Relaxed structures from a DFT study of Si on N's site in Ta3N5 (Cmcm)

They can include metastable forms and reference structures, such as a clean host or a free molecule. Learned potentials proposed many of the starting structures, and made any amorphous part.

A periodic cell (N49SiTa30, charge +6, atomic moments summing to 0.7 μB), relaxed in r2SCAN:
80
Lattice="0 -10.2616 0 0 0 10.2984 -9.6807 -5.1308 0" pbc="T T T"
Si -2.122 -6.806 0.479
Ta -5.812 -6.56 0.5
Ta -7.501 -11.679 0.573
Ta -3.737 -11.67 0.567
Ta -9.595 -6.552 0.618
N -5.702 -12.177 0.718
N -1.855 -2.057 0.721
N -7.69 -7.12 0.751
N -3.81 -6.881 0.96
N -9.577 -14.881 1.088
N -3.737 -9.795 1.095
N -7.757 -9.826 1.169
N -5.475 -4.664 1.209
N -2.331 -4.599 1.299
N -1.563 -7.461 2.038
N -7.81 -12.732 2.346
Ta -3.781 -5.308 2.444
Ta -7.706 -8.351 2.535
Ta -3.9 -8.428 2.507
N -5.749 -7.817 2.53
Ta -9.638 -13.557 2.591
N -9.616 -7.582 2.551
Ta -5.774 -3.059 2.569
Ta -1.853 -3.047 2.571
N -3.843 -2.387 2.551
N -5.488 -4.689 3.816
N -7.739 -9.816 3.915
N -0.086 -9.833 3.938
N -2.18 -4.665 3.862
N -3.731 -9.778 3.964
N -3.712 -6.891 3.954
N -5.824 -12.277 4.319
N -7.668 -7.095 4.333
N -9.65 -12.273 4.353
N -1.903 -2.019 4.395
Ta -3.844 -11.684 4.503
Ta -7.755 -11.648 4.537
Ta -9.606 -6.561 4.538
Ta -5.761 -6.587 4.522
Ta -1.807 -6.494 4.624
Ta -7.665 -8.926 5.743
Ta -5.796 -3.795 5.74
Ta -9.667 -14.082 5.771
Ta -3.794 -9.012 5.82
N -9.62 -8.332 5.846
N -5.683 -8.288 5.821
Ta -1.915 -3.711 5.795
N -7.727 -13.477 5.872
N -1.923 -8.232 5.875
N -3.865 -3.142 5.864
N -7.682 -10.783 6.343
N -5.766 -5.652 6.309
N -3.872 -10.801 6.386
N -9.642 -5.67 6.369
N -1.809 -5.592 6.406
N -5.803 -13.069 7.705
N -9.668 -13.016 7.704
Ta -7.725 -12.304 7.703
N -7.662 -7.887 7.677
N -3.784 -7.838 7.727
Ta -9.607 -7.246 7.684
Ta -5.743 -7.168 7.677
N -1.902 -2.841 7.71
Ta -3.849 -2.118 7.701
Ta -1.865 -7.1 7.753
N -7.665 -10.778 9.012
N -3.788 -10.805 8.992
N -5.883 -5.631 9.018
N -0.014 -0.584 9.008
N -1.773 -5.764 9.386
Ta -9.676 -14.183 9.514
Ta -3.818 -9.005 9.536
N -9.63 -8.32 9.534
N -3.844 -3.177 9.515
N -7.777 -13.397 9.621
Ta -7.7 -8.946 9.64
N -5.715 -8.291 9.55
Ta -5.784 -3.796 9.616
N -1.887 -8.257 9.672
Ta -1.901 -3.825 9.706

A periodic cell (N99SiTa60, charge -1), relaxed in r2SCAN:
160
Lattice="5.8084 -5.1308 10.2984 5.8084 -5.1308 -10.2984 13.553 5.1308 0" pbc="T T T"
Ta 15.502 -1.328 -9.681
N 13.572 -1.962 -9.551
N 5.799 -4.566 -9.066
Ta 9.686 -3.079 -7.73
Ta 13.564 -3.092 -7.729
N 11.646 -2.388 -7.728
N 15.493 -2.389 -7.73
N 5.811 -4.567 -6.408
N 9.701 -4.63 -6.394
N 13.559 -4.639 -6.39
N 15.46 0.514 -6.379
N 9.718 -1.974 -5.885
N 13.565 -1.966 -5.908
N 17.426 -1.915 -5.916
N 21.297 -1.936 -5.928
Ta 9.68 -6.479 -5.791
Ta 7.755 -1.385 -5.76
Ta 11.626 -1.351 -5.781
Ta 15.49 -1.332 -5.769
Ta 19.362 -1.273 -5.815
Ta 5.813 -3.722 -4.616
Ta 9.698 -3.742 -4.554
Ta 13.569 -3.746 -4.551
Ta 17.432 -3.713 -4.527
Ta 15.474 1.402 -4.529
N 3.865 -3.14 -4.388
N 7.759 -3.143 -4.39
N 11.635 -3.15 -4.383
N 15.493 -3.133 -4.388
N 19.36 -3.121 -4.392
N 13.533 1.994 -4.376
N 9.687 -5.599 -3.946
N 13.581 -5.604 -3.947
N 7.758 -0.481 -3.9
N 11.627 -0.462 -3.932
N 15.479 -0.458 -3.92
N 19.37 -0.438 -3.945
N 11.612 -7.804 -2.582
Ta 9.683 -7.12 -2.604
Ta 13.554 -7.13 -2.599
N 5.815 -2.669 -2.554
N 9.692 -2.71 -2.574
N 13.557 -2.7 -2.577
N 17.418 -2.66 -2.565
N 21.29 -2.67 -2.582
Ta 3.88 -2.013 -2.577
Ta 7.74 -2.014 -2.573
Ta 11.626 -1.994 -2.589
Ta 15.488 -1.986 -2.571
Ta 19.359 -1.971 -2.604
N 15.482 2.446 -2.573
N 11.612 2.47 -2.573
Ta 13.552 3.139 -2.573
N 13.512 -5.627 -1.255
N 9.687 -5.619 -1.247
N 17.449 -5.597 -1.224
N 21.283 -5.579 -1.238
N 3.889 -0.469 -1.23
N 7.779 -0.489 -1.212
N 15.457 -0.477 -1.211
N 19.324 -0.455 -1.233
N 11.617 -0.44 -1.242
N 9.676 -8.251 -0.757
N 13.554 -8.264 -0.764
N 15.461 -3.18 -0.753
N 3.863 -3.144 -0.753
N 11.624 -3.122 -0.807
N 19.34 -3.135 -0.763
N 9.686 2.002 -0.764
N 13.554 1.99 -0.761
Ta 9.706 -3.765 -0.685
Ta 13.53 -3.782 -0.681
N 7.766 -3.187 -0.747
Ta 11.614 -8.858 -0.628
Ta 5.804 -3.74 -0.629
Ta 17.407 -3.75 -0.621
Ta 21.253 -3.736 -0.638
Ta 7.77 1.37 -0.617
Ta 11.627 1.411 -0.623
Ta 15.474 1.384 -0.609
Ta 9.61 -6.627 0.581
Ta 13.601 -6.646 0.585
Ta 17.462 -6.478 0.621
Ta 3.876 -1.351 0.621
Ta 7.772 -1.375 0.63
Ta 15.439 -1.366 0.64
Ta 11.611 -1.32 0.601
Ta 19.303 -1.343 0.617
Ta 13.557 3.855 0.622
N 15.525 -7.071 0.735
N 21.251 -1.92 0.738
N 9.705 -2.018 0.758
N 13.518 -2.007 0.771
N 17.38 -1.952 0.754
N 5.828 -1.947 0.765
N 11.624 3.216 0.756
N 15.487 3.195 0.763
N 10.058 -4.688 1.179
N 13.222 -4.695 1.177
N 5.784 -4.629 1.224
N 17.427 -4.63 1.226
N 21.303 -4.607 1.212
N 3.861 0.505 1.212
N 7.777 0.486 1.226
N 11.608 0.529 1.218
N 15.454 0.495 1.229
Si 11.635 -5.19 1.95
Ta 11.617 -7.992 2.345
N 9.608 -7.495 2.582
N 13.623 -7.516 2.588
Ta 5.823 -3.095 2.569
Ta 9.775 -3.082 2.618
Ta 13.424 -3.089 2.619
Ta 17.385 -3.09 2.579
Ta 21.278 -3.068 2.581
N 7.79 -2.459 2.572
N 3.878 -2.42 2.566
N 15.439 -2.448 2.573
N 19.322 -2.379 2.572
N 11.606 -2.159 2.598
Ta 11.623 2.067 2.573
Ta 15.475 2.051 2.569
N 13.552 2.734 2.571
N 5.804 -4.63 3.918
N 9.581 -4.642 3.932
N 13.668 -4.644 3.945
N 17.422 -4.625 3.921
N 11.617 0.539 3.935
N 15.469 0.504 3.914
N 11.618 -7.024 4.437
N 9.695 -1.961 4.395
N 13.53 -1.964 4.396
N 17.395 -1.952 4.389
N 21.258 -1.966 4.422
N 5.818 -1.948 4.37
Ta 9.676 -6.516 4.532
Ta 7.75 -1.361 4.514
Ta 19.345 -1.353 4.52
Ta 15.469 -1.35 4.521
Ta 11.614 -1.305 4.56
Ta 5.804 -3.751 5.755
Ta 9.675 -3.773 5.771
Ta 13.559 -3.775 5.777
Ta 17.415 -3.741 5.764
Ta 15.475 1.398 5.751
N 7.741 -3.15 5.899
N 3.866 -3.145 5.889
N 11.617 -3.146 5.918
N 15.483 -3.137 5.918
N 9.666 -5.606 6.389
N 15.469 -0.458 6.362
N 19.339 -0.459 6.375
N 11.62 -0.434 6.401
N 9.685 -2.684 7.722
N 13.556 -2.69 7.728
Ta 11.626 -2.003 7.718
Ta 15.484 -1.991 7.716
N 19.37 -0.457 9.084
N 11.635 -3.16 9.534
Ta 9.717 -3.757 9.662

A periodic cell (N99SiTa60, charge +1), relaxed in r2SCAN:
160
Lattice="5.8084 -5.1308 10.2984 5.8084 -5.1308 -10.2984 13.553 5.1308 0" pbc="T T T"
Ta 15.498 -1.338 -9.672
N 13.561 -1.951 -9.536
N 5.813 -4.589 -9.053
Ta 9.686 -3.102 -7.72
Ta 13.559 -3.094 -7.725
N 11.62 -2.414 -7.732
N 15.492 -2.39 -7.723
N 5.813 -4.576 -6.375
N 9.686 -4.635 -6.383
N 13.564 -4.635 -6.38
N 15.48 0.507 -6.374
N 9.683 -1.968 -5.917
N 13.55 -1.954 -5.914
N 17.429 -1.915 -5.904
N 21.298 -1.943 -5.914
Ta 9.681 -6.49 -5.782
Ta 11.618 -1.349 -5.772
Ta 15.489 -1.343 -5.762
Ta 19.364 -1.304 -5.783
Ta 7.754 -1.355 -5.714
Ta 5.818 -3.727 -4.525
Ta 9.693 -3.749 -4.544
Ta 13.561 -3.745 -4.545
Ta 17.431 -3.713 -4.514
Ta 15.487 1.388 -4.523
N 3.87 -3.142 -4.369
N 7.762 -3.142 -4.37
N 11.623 -3.14 -4.388
N 15.488 -3.13 -4.385
N 19.367 -3.119 -4.382
N 13.549 1.989 -4.387
N 9.696 -5.6 -3.934
N 13.56 -5.599 -3.935
N 7.74 -0.47 -3.896
N 11.611 -0.459 -3.933
N 15.48 -0.461 -3.914
N 19.378 -0.451 -3.924
N 11.615 -7.829 -2.571
Ta 9.694 -7.119 -2.599
Ta 13.545 -7.122 -2.594
N 9.69 -2.704 -2.565
N 13.554 -2.696 -2.571
N 17.425 -2.661 -2.553
N 21.31 -2.675 -2.564
Ta 3.874 -2.013 -2.555
Ta 11.623 -1.986 -2.582
Ta 15.493 -1.988 -2.563
Ta 19.37 -1.984 -2.577
N 15.488 2.438 -2.567
N 11.616 2.46 -2.574
Ta 13.557 3.12 -2.575
N 5.817 -2.679 -2.55
Ta 7.748 -2.005 -2.55
N 9.699 -5.615 -1.235
N 13.507 -5.619 -1.234
N 17.44 -5.593 -1.214
N 21.305 -5.578 -1.233
N 3.867 -0.464 -1.223
N 7.775 -0.479 -1.206
N 15.473 -0.478 -1.205
N 19.341 -0.459 -1.22
N 11.611 -0.435 -1.244
N 11.623 -3.106 -0.796
N 9.68 2.014 -0.753
N 13.556 1.977 -0.758
Ta 11.62 -8.904 -0.65
N 13.533 -8.259 -0.729
N 9.704 -8.248 -0.72
Ta 13.535 -3.751 -0.673
Ta 9.708 -3.748 -0.674
N 7.766 -3.174 -0.735
N 15.47 -3.174 -0.743
N 3.871 -3.134 -0.743
N 19.361 -3.135 -0.746
Ta 5.809 -3.742 -0.611
Ta 17.42 -3.743 -0.614
Ta 21.28 -3.744 -0.636
Ta 7.758 1.38 -0.612
Ta 11.625 1.411 -0.622
Ta 15.476 1.382 -0.605
Ta 9.634 -6.602 0.571
Ta 13.58 -6.605 0.575
Ta 17.448 -6.471 0.625
Ta 3.877 -1.355 0.636
Ta 7.771 -1.366 0.645
Ta 15.453 -1.364 0.645
Ta 11.614 -1.307 0.605
Ta 19.321 -1.342 0.627
Ta 13.558 3.826 0.645
N 15.483 -7.028 0.756
N 9.705 -2.002 0.764
N 13.524 -1.994 0.768
N 5.827 -1.948 0.771
N 17.398 -1.948 0.768
N 21.295 -1.88 0.757
N 11.623 3.211 0.76
N 15.492 3.181 0.764
N 10.05 -4.662 1.189
N 13.226 -4.659 1.189
N 5.788 -4.628 1.233
N 17.431 -4.626 1.231
N 21.289 -4.602 1.213
N 3.881 0.514 1.215
N 7.769 0.495 1.231
N 11.611 0.536 1.224
N 15.463 0.493 1.237
Si 11.635 -5.161 1.974
Ta 11.617 -8.146 2.548
N 13.56 -7.557 2.527
N 9.676 -7.542 2.521
Ta 5.831 -3.094 2.576
Ta 9.788 -3.068 2.617
Ta 13.436 -3.069 2.619
Ta 17.391 -3.093 2.581
Ta 21.282 -3.094 2.588
N 3.877 -2.412 2.572
N 7.789 -2.45 2.577
N 15.446 -2.448 2.58
N 19.353 -2.409 2.568
N 11.613 -2.136 2.604
Ta 15.483 2.042 2.574
Ta 11.621 2.061 2.58
N 13.555 2.738 2.583
N 5.813 -4.636 3.922
N 9.6 -4.638 3.942
N 17.416 -4.627 3.924
N 11.622 0.544 3.946
N 15.477 0.503 3.923
N 13.643 -4.638 3.951
N 5.818 -1.952 4.376
N 9.696 -1.961 4.407
N 13.535 -1.96 4.411
N 21.298 -1.963 4.388
N 17.416 -1.945 4.382
N 11.62 -7.062 4.453
Ta 7.748 -1.359 4.519
Ta 19.357 -1.356 4.529
Ta 15.479 -1.35 4.528
Ta 9.677 -6.484 4.582
Ta 11.615 -1.299 4.568
Ta 5.81 -3.757 5.756
Ta 9.676 -3.748 5.778
Ta 13.557 -3.746 5.784
Ta 17.419 -3.739 5.764
Ta 15.485 1.392 5.76
N 3.874 -3.145 5.897
N 7.741 -3.143 5.907
N 11.614 -3.131 5.931
N 15.489 -3.134 5.92
N 9.687 -5.599 6.396
N 15.479 -0.461 6.37
N 19.366 -0.47 6.376
N 11.616 -0.429 6.413
N 9.67 -2.68 7.737
N 13.552 -2.684 7.734
Ta 11.619 -1.997 7.731
Ta 15.489 -1.994 7.723
N 19.37 -0.485 9.086
N 11.619 -3.149 9.549
Ta 9.698 -3.755 9.668

A periodic cell (N99SiTa60, charge +3), relaxed in r2SCAN:
160
Lattice="5.8084 -5.1308 10.2984 5.8084 -5.1308 -10.2984 13.553 5.1308 0" pbc="T T T"
Ta 15.49 -1.361 -9.671
N 13.551 -1.96 -9.535
N 5.739 -4.661 -9.012
Ta 9.685 -3.089 -7.72
Ta 13.548 -3.087 -7.729
N 11.604 -2.412 -7.724
N 15.485 -2.407 -7.719
N 9.707 -4.627 -6.379
N 13.519 -4.631 -6.386
N 15.496 0.501 -6.369
N 5.856 -4.664 -6.319
N 5.805 -1.982 -5.866
N 9.666 -1.969 -5.893
N 13.547 -1.967 -5.902
N 17.421 -1.965 -5.903
N 21.301 -1.986 -5.901
Ta 9.673 -6.469 -5.808
Ta 11.611 -1.359 -5.758
Ta 15.492 -1.358 -5.763
Ta 7.732 -1.361 -5.711
Ta 19.362 -1.397 -5.744
Ta 5.804 -3.772 -4.474
Ta 17.413 -3.767 -4.533
Ta 9.666 -3.73 -4.524
Ta 13.565 -3.729 -4.541
Ta 15.493 1.375 -4.511
N 3.869 -3.156 -4.359
N 11.614 -3.17 -4.375
N 19.351 -3.17 -4.381
N 7.734 -3.149 -4.358
N 15.492 -3.134 -4.391
N 13.724 -5.601 -3.964
N 9.522 -5.602 -3.947
N 7.749 -0.471 -3.9
N 11.626 -0.471 -3.922
N 15.477 -0.47 -3.916
N 19.334 -0.496 -3.899
Ta 9.534 -7.149 -2.704
Ta 13.71 -7.142 -2.712
N 9.681 -2.684 -2.569
N 13.554 -2.686 -2.575
N 17.409 -2.709 -2.56
N 21.245 -2.688 -2.567
Ta 7.745 -2.008 -2.556
Ta 11.624 -1.995 -2.574
Ta 15.48 -2.006 -2.57
Ta 19.311 -2.012 -2.555
N 11.625 2.446 -2.568
N 15.484 2.44 -2.562
Ta 13.559 3.146 -2.554
N 5.803 -2.692 -2.548
Ta 3.865 -2.006 -2.546
N 11.62 -7.497 -2.443
N 10.054 -5.553 -1.289
N 13.213 -5.545 -1.335
Si 11.635 -6.207 -1.199
N 17.449 -5.606 -1.222
N 21.324 -5.59 -1.223
N 3.842 -0.457 -1.215
N 7.747 -0.479 -1.204
N 11.617 -0.465 -1.219
N 15.486 -0.487 -1.207
N 19.328 -0.473 -1.205
N 7.746 -3.185 -0.753
N 15.48 -3.19 -0.753
N 11.619 -3.105 -0.752
N 9.69 -8.211 -0.732
N 13.537 -8.222 -0.74
N 3.862 -3.139 -0.742
N 19.366 -3.144 -0.728
N 9.679 1.995 -0.749
N 13.55 1.991 -0.749
Ta 5.795 -3.751 -0.608
Ta 17.432 -3.762 -0.607
Ta 21.303 -3.756 -0.601
Ta 9.685 -3.678 -0.575
Ta 13.552 -3.703 -0.574
Ta 7.744 1.383 -0.609
Ta 11.613 1.383 -0.612
Ta 15.48 1.374 -0.613
Ta 11.615 -8.878 -0.505
Ta 17.417 -6.492 0.625
Ta 3.857 -1.351 0.623
Ta 11.621 -1.351 0.624
Ta 15.489 -1.359 0.635
Ta 7.736 -1.346 0.631
Ta 19.333 -1.349 0.634
Ta 13.545 3.758 0.618
Ta 9.652 -6.577 0.728
Ta 13.486 -6.613 0.738
N 15.452 -7.047 0.756
N 5.806 -1.952 0.768
N 9.681 -1.989 0.753
N 13.55 -1.998 0.76
N 17.414 -1.96 0.775
N 21.309 -1.894 0.762
N 11.611 3.166 0.767
N 15.485 3.166 0.771
N 9.703 -4.673 1.208
N 13.433 -4.697 1.21
N 5.781 -4.63 1.245
N 17.426 -4.643 1.234
N 21.299 -4.62 1.228
N 3.859 0.51 1.235
N 7.754 0.495 1.237
N 11.616 0.494 1.234
N 15.469 0.486 1.235
N 9.743 -7.536 2.525
N 13.514 -7.552 2.576
Ta 13.533 -3.153 2.588
Ta 5.802 -3.087 2.562
Ta 9.687 -3.135 2.587
Ta 17.41 -3.119 2.582
Ta 21.284 -3.112 2.596
N 15.476 -2.458 2.579
N 3.867 -2.405 2.58
N 7.751 -2.429 2.576
N 11.613 -2.437 2.571
N 19.374 -2.432 2.579
Ta 11.61 2.029 2.579
Ta 15.477 2.025 2.576
N 13.55 2.71 2.585
Ta 11.627 -8.309 2.658
N 9.706 -4.662 3.927
N 13.554 -4.661 3.937
N 5.815 -4.632 3.94
N 17.424 -4.643 3.933
N 11.603 0.487 3.926
N 15.484 0.475 3.922
N 9.682 -1.988 4.385
N 13.548 -1.983 4.384
N 17.43 -1.961 4.382
N 21.319 -1.958 4.379
N 5.808 -1.944 4.399
Ta 11.617 -1.365 4.525
Ta 15.483 -1.385 4.525
Ta 19.366 -1.392 4.544
Ta 7.751 -1.339 4.482
Ta 9.697 -6.502 4.584
Ta 5.814 -3.781 5.704
Ta 9.729 -3.765 5.746
Ta 15.453 1.343 5.742
Ta 13.569 -3.752 5.774
Ta 17.433 -3.749 5.775
N 11.632 -3.162 5.912
N 15.5 -3.15 5.914
N 19.368 -3.12 5.909
N 3.883 -3.184 5.962
N 7.739 -3.18 5.952
N 9.695 -5.603 6.387
N 11.622 -0.486 6.371
N 15.471 -0.486 6.373
N 19.367 -0.458 6.385
N 9.736 -2.691 7.726
N 13.569 -2.705 7.731
Ta 11.668 -2.002 7.731
Ta 15.509 -2.006 7.733
N 19.378 -0.441 9.084
N 11.611 -3.148 9.556
Ta 9.672 -3.741 9.709

A periodic cell (N99SiTa60, atomic moments summing to 0.8 μB), relaxed in r2SCAN:
160
Lattice="5.8084 -5.1308 10.2984 5.8084 -5.1308 -10.2984 13.553 5.1308 0" pbc="T T T"
Ta 15.503 -1.331 -9.675
N 13.57 -1.955 -9.543
N 5.806 -4.578 -9.057
Ta 9.69 -3.089 -7.722
Ta 13.564 -3.091 -7.726
N 11.636 -2.399 -7.729
N 15.495 -2.387 -7.725
N 5.816 -4.561 -6.398
N 9.695 -4.631 -6.387
N 13.565 -4.636 -6.383
N 15.473 0.512 -6.376
N 9.707 -1.973 -5.895
N 13.562 -1.961 -5.908
N 17.432 -1.912 -5.909
N 21.299 -1.937 -5.921
Ta 9.683 -6.484 -5.786
Ta 11.625 -1.35 -5.774
Ta 15.493 -1.336 -5.764
Ta 19.366 -1.277 -5.804
Ta 7.758 -1.372 -5.739
Ta 5.819 -3.722 -4.568
Ta 9.7 -3.743 -4.547
Ta 13.569 -3.745 -4.546
Ta 17.436 -3.711 -4.52
Ta 15.483 1.397 -4.525
N 3.87 -3.14 -4.377
N 7.765 -3.141 -4.378
N 11.634 -3.145 -4.382
N 15.495 -3.131 -4.384
N 19.367 -3.119 -4.385
N 13.543 1.992 -4.379
N 9.696 -5.599 -3.939
N 13.574 -5.601 -3.939
N 7.752 -0.475 -3.897
N 11.623 -0.46 -3.931
N 15.482 -0.459 -3.916
N 19.378 -0.444 -3.937
N 11.616 -7.817 -2.575
Ta 9.691 -7.118 -2.603
Ta 13.552 -7.126 -2.597
N 5.819 -2.673 -2.552
N 9.695 -2.707 -2.566
N 13.559 -2.698 -2.571
N 17.425 -2.658 -2.557
N 21.304 -2.671 -2.571
Ta 3.879 -2.013 -2.566
Ta 7.748 -2.009 -2.561
Ta 11.629 -1.989 -2.584
Ta 15.493 -1.986 -2.566
Ta 19.368 -1.977 -2.591
N 15.487 2.443 -2.569
N 11.616 2.466 -2.572
Ta 13.556 3.129 -2.575
N 9.689 -5.615 -1.239
N 13.512 -5.624 -1.241
N 17.448 -5.594 -1.218
N 21.296 -5.577 -1.235
N 3.882 -0.466 -1.226
N 7.78 -0.483 -1.208
N 15.467 -0.476 -1.206
N 19.334 -0.455 -1.227
N 11.617 -0.437 -1.242
N 11.627 -3.113 -0.798
N 19.354 -3.134 -0.753
N 9.686 2.01 -0.757
N 13.557 1.984 -0.759
N 13.544 -8.262 -0.744
N 9.694 -8.247 -0.734
Ta 9.709 -3.754 -0.677
Ta 13.535 -3.766 -0.674
N 7.768 -3.179 -0.739
N 15.468 -3.177 -0.746
N 3.87 -3.137 -0.747
Ta 11.619 -8.884 -0.64
Ta 5.809 -3.739 -0.62
Ta 17.416 -3.746 -0.616
Ta 21.268 -3.74 -0.636
Ta 7.768 1.376 -0.613
Ta 11.629 1.411 -0.62
Ta 15.477 1.385 -0.606
Ta 9.62 -6.612 0.573
Ta 13.595 -6.626 0.579
Ta 17.459 -6.473 0.624
Ta 3.879 -1.352 0.629
Ta 7.774 -1.369 0.638
Ta 15.448 -1.364 0.643
Ta 11.614 -1.312 0.605
Ta 19.312 -1.341 0.623
Ta 13.561 3.84 0.636
N 15.506 -7.046 0.745
N 21.276 -1.894 0.748
N 9.707 -2.011 0.762
N 13.523 -2.001 0.771
N 5.831 -1.946 0.77
N 17.39 -1.949 0.762
N 11.626 3.214 0.76
N 15.493 3.189 0.766
N 10.063 -4.677 1.187
N 13.226 -4.68 1.187
N 5.787 -4.627 1.229
N 17.432 -4.626 1.23
N 21.3 -4.602 1.213
N 3.874 0.511 1.215
N 7.776 0.492 1.23
N 11.612 0.534 1.224
N 15.461 0.495 1.234
Si 11.64 -5.18 1.97
Ta 11.62 -8.066 2.448
N 9.641 -7.509 2.557
N 13.6 -7.527 2.567
Ta 5.83 -3.093 2.574
Ta 9.782 -3.074 2.62
Ta 13.432 -3.079 2.622
Ta 17.391 -3.091 2.583
Ta 21.283 -3.078 2.587
N 7.792 -2.454 2.576
N 3.88 -2.415 2.57
N 15.445 -2.448 2.579
N 19.34 -2.392 2.571
N 11.611 -2.148 2.602
Ta 15.482 2.048 2.573
Ta 11.624 2.066 2.579
N 13.556 2.737 2.578
N 5.811 -4.632 3.921
N 9.592 -4.641 3.938
N 17.421 -4.626 3.924
N 11.623 0.543 3.942
N 15.476 0.504 3.92
N 13.661 -4.641 3.951
N 9.698 -1.96 4.401
N 13.534 -1.961 4.404
N 21.279 -1.966 4.409
N 5.821 -1.949 4.374
N 17.407 -1.948 4.388
N 11.622 -7.045 4.451
Ta 7.752 -1.359 4.518
Ta 19.354 -1.354 4.525
Ta 15.476 -1.349 4.525
Ta 9.679 -6.502 4.556
Ta 11.618 -1.302 4.565
Ta 5.809 -3.754 5.757
Ta 9.678 -3.761 5.775
Ta 13.56 -3.762 5.782
Ta 17.419 -3.739 5.766
Ta 15.481 1.395 5.756
N 3.872 -3.144 5.893
N 7.743 -3.147 5.904
N 11.618 -3.139 5.926
N 15.488 -3.134 5.921
N 9.679 -5.603 6.393
N 15.476 -0.458 6.367
N 19.353 -0.464 6.377
N 11.621 -0.431 6.408
N 9.679 -2.68 7.732
N 13.556 -2.686 7.733
Ta 11.625 -1.999 7.725
Ta 15.488 -1.992 7.72
N 19.373 -0.471 9.086
N 11.629 -3.153 9.544
Ta 9.711 -3.756 9.666

A periodic cell (N99SiTa60, charge +2, atomic moments summing to 0.7 μB), relaxed in r2SCAN:
160
Lattice="5.8084 -5.1308 10.2984 5.8084 -5.1308 -10.2984 13.553 5.1308 0" pbc="T T T"
Ta 15.51 -1.348 -9.672
N 13.577 -1.966 -9.54
N 5.815 -4.579 -9.063
Ta 9.698 -3.11 -7.714
Ta 13.564 -3.105 -7.725
N 11.629 -2.418 -7.73
N 15.496 -2.403 -7.723
N 5.812 -4.58 -6.38
N 9.684 -4.636 -6.381
N 13.56 -4.639 -6.377
N 15.483 0.498 -6.374
N 9.685 -1.965 -5.918
N 13.556 -1.964 -5.911
N 17.431 -1.94 -5.906
N 21.295 -1.949 -5.912
Ta 9.674 -6.49 -5.779
N 5.813 -1.949 -5.831
Ta 11.625 -1.355 -5.771
Ta 15.495 -1.354 -5.765
Ta 19.363 -1.303 -5.792
Ta 7.749 -1.371 -5.724
Ta 5.817 -3.736 -4.53
Ta 9.695 -3.747 -4.541
Ta 13.561 -3.741 -4.543
Ta 17.434 -3.731 -4.524
Ta 15.488 1.378 -4.522
N 3.869 -3.147 -4.373
N 7.763 -3.144 -4.374
N 11.623 -3.14 -4.388
N 15.491 -3.141 -4.385
N 19.365 -3.137 -4.382
N 13.554 1.985 -4.388
N 9.701 -5.598 -3.93
N 13.542 -5.599 -3.928
N 7.758 -0.475 -3.91
N 11.618 -0.466 -3.928
N 15.487 -0.471 -3.917
N 19.376 -0.463 -3.929
N 11.619 -7.812 -2.564
Ta 9.688 -7.113 -2.606
Ta 13.552 -7.116 -2.601
N 5.816 -2.681 -2.556
N 9.691 -2.714 -2.559
N 13.554 -2.709 -2.563
N 17.425 -2.678 -2.562
N 21.309 -2.683 -2.565
Ta 3.871 -2.021 -2.56
Ta 7.747 -2.014 -2.554
Ta 11.624 -1.992 -2.58
Ta 15.499 -1.998 -2.567
Ta 19.368 -1.993 -2.585
N 11.619 2.442 -2.575
N 15.487 2.431 -2.569
Ta 13.557 3.113 -2.577
N 9.627 -5.606 -1.223
N 13.603 -5.609 -1.224
N 17.451 -5.603 -1.224
N 21.308 -5.594 -1.236
N 3.87 -0.469 -1.232
N 7.772 -0.484 -1.214
N 11.618 -0.461 -1.224
N 15.477 -0.479 -1.212
N 19.33 -0.463 -1.225
N 11.621 -3.118 -0.794
N 19.358 -3.145 -0.755
N 9.688 2 -0.758
N 13.555 1.977 -0.756
Ta 11.62 -8.913 -0.653
N 13.537 -8.251 -0.712
N 9.702 -8.246 -0.71
Ta 9.708 -3.737 -0.663
Ta 13.533 -3.738 -0.664
N 7.759 -3.174 -0.739
N 15.475 -3.173 -0.744
N 3.868 -3.133 -0.748
Ta 17.42 -3.752 -0.622
Ta 21.267 -3.761 -0.645
Ta 5.804 -3.744 -0.617
Ta 7.767 1.372 -0.615
Ta 11.63 1.389 -0.614
Ta 15.475 1.383 -0.608
Ta 9.576 -6.618 0.542
Ta 13.657 -6.619 0.544
Ta 17.482 -6.474 0.618
Ta 3.873 -1.357 0.631
Ta 7.757 -1.369 0.629
Ta 15.464 -1.36 0.626
Ta 11.615 -1.345 0.623
Ta 19.303 -1.34 0.615
Ta 13.559 3.826 0.649
N 15.524 -7.033 0.75
N 5.819 -1.954 0.768
N 9.691 -2.018 0.768
N 13.541 -2.015 0.769
N 17.397 -1.96 0.765
N 21.264 -1.895 0.752
N 11.629 3.189 0.762
N 15.489 3.18 0.762
N 10.121 -4.675 1.21
N 13.127 -4.673 1.209
N 5.774 -4.631 1.231
N 17.452 -4.632 1.226
N 21.292 -4.612 1.207
N 3.888 0.513 1.208
N 7.769 0.486 1.228
N 11.615 0.503 1.232
N 15.464 0.491 1.234
Si 11.623 -5.321 1.919
Ta 11.618 -8.119 2.533
N 9.664 -7.545 2.509
N 13.576 -7.548 2.512
Ta 5.802 -3.101 2.576
Ta 9.7 -3.066 2.638
Ta 13.536 -3.065 2.641
Ta 17.421 -3.105 2.583
Ta 21.281 -3.109 2.591
N 3.87 -2.409 2.572
N 7.759 -2.449 2.581
N 15.473 -2.449 2.583
N 19.356 -2.414 2.57
N 11.617 -2.308 2.601
Ta 11.623 2.043 2.578
Ta 15.478 2.036 2.574
N 13.555 2.729 2.579
N 5.811 -4.636 3.926
N 9.653 -4.642 3.919
N 13.588 -4.642 3.923
N 17.426 -4.634 3.925
N 11.622 0.514 3.933
N 15.488 0.5 3.925
N 5.808 -1.956 4.381
N 9.681 -1.958 4.395
N 13.552 -1.957 4.4
N 17.426 -1.952 4.387
N 21.302 -1.965 4.385
Ta 7.727 -1.355 4.53
Ta 19.363 -1.358 4.533
Ta 11.617 -1.326 4.546
Ta 15.501 -1.344 4.542
Ta 9.682 -6.501 4.574
Ta 5.808 -3.758 5.761
Ta 9.681 -3.753 5.784
Ta 13.558 -3.751 5.789
Ta 17.426 -3.747 5.769
Ta 15.483 1.391 5.763
N 3.874 -3.143 5.906
N 7.743 -3.148 5.909
N 11.616 -3.146 5.916
N 15.491 -3.146 5.911
N 9.671 -5.604 6.383
N 11.618 -0.455 6.389
N 15.49 -0.466 6.374
N 19.366 -0.472 6.379
N 9.675 -2.694 7.73
N 13.556 -2.698 7.723
Ta 11.625 -2.004 7.722
Ta 15.497 -2.008 7.721
N 19.364 -0.486 9.083
N 11.629 -3.158 9.541
Ta 9.717 -3.768 9.659
